Relaxed structures: CoPtSi2

The amount of Au in CoPtSi2 was varied, by putting it in place of one Pt atom in cells of 32 and 16 atoms. In each cell the atoms and the lattice relaxed.

Au substituting for Pt in CoPtSi2 (Pmc21), 12.5% Au, relaxed in r2SCAN (VASP):
32
Lattice="0 5.9118 5.2839 0 -5.9033 5.2744 6.8067 0.0042 5.2791" pbc="T T T"
Au 0 0.445 2.617
Si 0 3.822 3.615
Si 0 -2.17 3.669
Si 1.741 1.17 4.38
Pt 0 -0.377 5.24
Co 1.735 -2.67 5.255
Pt 3.411 -0.393 5.262
Co 1.714 3.224 5.258
Pt 0 5.519 5.282
Si 0 -3.723 6.195
Si 0 2.106 6.232
Si 3.4 -3.807 6.261
Si 3.407 2.1 6.266
Si 5.079 -1.184 6.96
Si 1.7 -1.142 6.983
Si 1.728 4.724 6.965
Pt 3.386 -5.523 7.901
Co 1.686 -3.213 7.897
Co 5.112 -3.222 7.899
Pt 0 0.397 7.9
Pt 3.421 0.385 7.906
Co 1.695 2.686 7.904
Co 5.121 2.694 7.901
Si 3.397 -2.097 8.87
Si 3.41 3.81 8.875
Si 5.105 -4.746 9.625
Si 1.702 1.161 9.629
Si 5.066 1.175 9.659
Co 5.072 -2.666 10.534
Pt 3.396 -0.388 10.541
Co 5.093 3.229 10.537
Si 5.107 -1.138 12.262

Au substituting for Pt in CoPtSi2 (Pmc21), 12.5% Au, relaxed in PBEsol (VASP):
32
Lattice="0 5.8903 5.2812 0 -5.8819 5.2719 6.7666 0.0042 5.2765" pbc="T T T"
Au 0 0.44 2.62
Si 0 3.797 3.623
Si 0 -2.168 3.67
Si 1.731 1.167 4.378
Co 1.731 -2.644 5.241
Pt 0 -0.376 5.243
Co 1.709 3.229 5.243
Pt 3.392 -0.391 5.264
Pt 0 5.499 5.283
Si 0 -3.696 6.199
Si 0 2.113 6.233
Si 3.38 -3.782 6.268
Si 3.387 2.104 6.273
Si 5.052 -1.179 6.96
Si 1.689 -1.139 6.979
Si 1.715 4.707 6.965
Pt 3.368 -5.504 7.902
Co 1.67 -3.22 7.881
Co 5.087 -3.228 7.883
Pt 0 0.396 7.9
Pt 3.398 0.382 7.907
Co 1.679 2.658 7.888
Co 5.097 2.666 7.886
Si 3.377 -2.103 8.869
Si 3.389 3.783 8.873
Si 5.075 -4.728 9.621
Si 1.691 1.158 9.625
Si 5.035 1.171 9.654
Co 5.036 -2.639 10.518
Pt 3.375 -0.386 10.541
Co 5.057 3.234 10.52
Si 5.078 -1.135 12.256

Au substituting for Pt in CoPtSi2 (Pmc21), 25% Au, relaxed in r2SCAN (VASP):
16
Lattice="-3.4233 -0.0098 -5.2856 3.4233 -0.0098 -5.2856 3.4233 -5.9017 -0.0109" pbc="T T T"
Si 1.743 -1.192 -8.891
Au 3.423 -5.47 -7.961
Co 1.71 -3.239 -7.952
Si 3.423 -2.115 -6.972
Si 0 -2.189 -6.916
Si 1.67 -4.755 -6.19
Si 5.176 -4.755 -6.19
Co -1.74 -2.683 -5.319
Co 1.74 -2.683 -5.319
Pt 0 -0.405 -5.333
Pt 3.423 -0.421 -5.283
Si 3.423 -3.823 -4.324
Si 0 -3.713 -4.35
Si 1.68 -1.182 -3.606
Pt 3.423 -5.525 -2.669
Co 1.714 -3.229 -2.667

Au substituting for Pt in CoPtSi2 (Pmc21), 25% Au, relaxed in PBEsol (VASP):
16
Lattice="-3.4049 -0.0099 -5.279 3.4049 -0.0099 -5.279 3.4049 -5.8794 -0.011" pbc="T T T"
Si 1.73 -1.186 -8.878
Co 1.701 -3.244 -7.954
Au 3.405 -5.453 -7.947
Si 3.405 -2.119 -6.959
Si 0 -2.19 -6.907
Si 1.662 -4.738 -6.181
Si 5.148 -4.738 -6.181
Co -1.733 -2.658 -5.324
Co 1.733 -2.658 -5.324
Pt 0 -0.404 -5.322
Pt 3.405 -0.421 -5.274
Si 3.405 -3.796 -4.31
Si 0 -3.683 -4.335
Si 1.675 -1.176 -3.599
Pt 3.405 -5.506 -2.661
Co 1.703 -3.235 -2.675
